Relaxed structures: Pb3O4

In Pb3O4, one Pb atom in 12 (site 1 of 2) was replaced by As, In or Bi. All runs used one cell of 28 atoms, in which the atoms and the lattice relaxed.

As substituting for Pb (site 1 of 2) in Pb3O4 (Pbam), 1 in 12, spin-polarized, relaxed in r2SCAN (doubtful):
{"group": "C2/m", "cell": {"a": 13.815, "b": 6.839, "c": 9.801, "beta": 90.67}, "sites": [["As", "2a", 0, 0, 0], ["O", "4i", 0.0757, 0, 0.8416], ["O", "4i", 0.0763, 0.5, 0.7959], ["O", "4i", 0.1657, 0.5, 0.303], ["O", "4i", 0.1797, 0, 0.3099], ["O", "8j", 0.074, 0.1995, 0.0822], ["O", "8j", 0.1723, 0.2399, 0.5942], ["Pb", "2b", 0, 0.5, 0], ["Pb", "4i", 0.2433, 0.5, 0.4992], ["Pb", "8j", 0.0043, 0.2381, 0.695], ["Pb", "8j", 0.2447, 0.2478, 0.1849]]}

As substituting for Pb (site 1 of 2) in Pb3O4 (Pbam), 1 in 12, spin-polarized, relaxed in PBEsol:
{"group": "C2/m", "cell": {"a": 13.485, "b": 6.824, "c": 9.781, "beta": 90.3}, "sites": [["As", "2a", 0, 0, 0], ["O", "4i", 0.0747, 0, 0.8374], ["O", "4i", 0.076, 0.5, 0.7932], ["O", "4i", 0.1671, 0.5, 0.3006], ["O", "4i", 0.1815, 0, 0.3069], ["O", "8j", 0.0781, 0.2006, 0.0788], ["O", "8j", 0.1675, 0.2397, 0.5915], ["Pb", "2b", 0, 0.5, 0], ["Pb", "4i", 0.2433, 0.5, 0.4994], ["Pb", "8j", 0.0073, 0.2388, 0.3057], ["Pb", "8j", 0.2425, 0.252, 0.8159]]}

In substituting for Pb (site 1 of 2) in Pb3O4 (Pbam), 1 in 12, relaxed in r2SCAN (doubtful):
{"group": "C2/m", "cell": {"a": 13.605, "b": 6.886, "c": 9.932, "beta": 90.66}, "sites": [["In", "2a", 0, 0, 0], ["O", "4i", 0.0762, 0, 0.8091], ["O", "4i", 0.0781, 0.5, 0.8083], ["O", "4i", 0.1747, 0, 0.3058], ["O", "4i", 0.1755, 0.5, 0.3066], ["O", "8j", 0.0789, 0.2514, 0.0922], ["O", "8j", 0.1708, 0.2504, 0.5897], ["Pb", "2b", 0, 0.5, 0], ["Pb", "4i", 0.2499, 0, 0.4998], ["Pb", "8j", 0.0016, 0.2475, 0.6938], ["Pb", "8j", 0.2474, 0.2508, 0.1873]]}

In substituting for Pb (site 1 of 2) in Pb3O4 (Pbam), 1 in 12, relaxed in PBEsol:
{"group": "C2/m", "cell": {"a": 13.226, "b": 6.865, "c": 9.965, "beta": 90.32}, "sites": [["In", "2a", 0, 0, 0], ["O", "4i", 0.0762, 0, 0.8072], ["O", "4i", 0.0777, 0.5, 0.8053], ["O", "4i", 0.1755, 0, 0.3041], ["O", "4i", 0.176, 0.5, 0.3051], ["O", "8j", 0.084, 0.2513, 0.088], ["O", "8j", 0.1655, 0.2502, 0.5865], ["Pb", "2b", 0, 0.5, 0], ["Pb", "4i", 0.25, 0, 0.4997], ["Pb", "8j", 0.0113, 0.2474, 0.3053], ["Pb", "8j", 0.2386, 0.2486, 0.8123]]}

Bi substituting for Pb (site 1 of 2) in Pb3O4 (Pbam), 1 in 12, spin-polarized, relaxed in r2SCAN:
{"group": "C2/m", "cell": {"a": 13.919, "b": 6.937, "c": 9.984, "beta": 90.0}, "sites": [["Bi", "2a", 0, 0, 0], ["O", "4i", 0.0752, 0.5, 0.191], ["O", "4i", 0.0763, 0, 0.197], ["O", "4i", 0.1747, 0, 0.6899], ["O", "4i", 0.176, 0.5, 0.6891], ["O", "8j", 0.0785, 0.2545, 0.9068], ["O", "8j", 0.1722, 0.2511, 0.4085], ["Pb", "2b", 0, 0.5, 0], ["Pb", "4i", 0.2492, 0, 0.5001], ["Pb", "8j", 0.0059, 0.252, 0.3124], ["Pb", "8j", 0.2453, 0.2503, 0.8086]]}

Bi substituting for Pb (site 1 of 2) in Pb3O4 (Pbam), 1 in 12, spin-polarized, relaxed in PBEsol:
{"group": "C2/m", "cell": {"a": 13.611, "b": 6.927, "c": 9.976, "beta": 90.08}, "sites": [["Bi", "2a", 0, 0, 0], ["O", "4i", 0.0748, 0.5, 0.8069], ["O", "4i", 0.0759, 0, 0.8012], ["O", "4i", 0.1749, 0, 0.3079], ["O", "4i", 0.1762, 0.5, 0.3085], ["O", "8j", 0.0822, 0.2541, 0.0909], ["O", "8j", 0.1685, 0.2511, 0.5891], ["Pb", "2b", 0, 0.5, 0], ["Pb", "4i", 0.2493, 0, 0.4999], ["Pb", "8j", 0.0032, 0.2519, 0.3123], ["Pb", "8j", 0.2458, 0.2497, 0.8086]]}
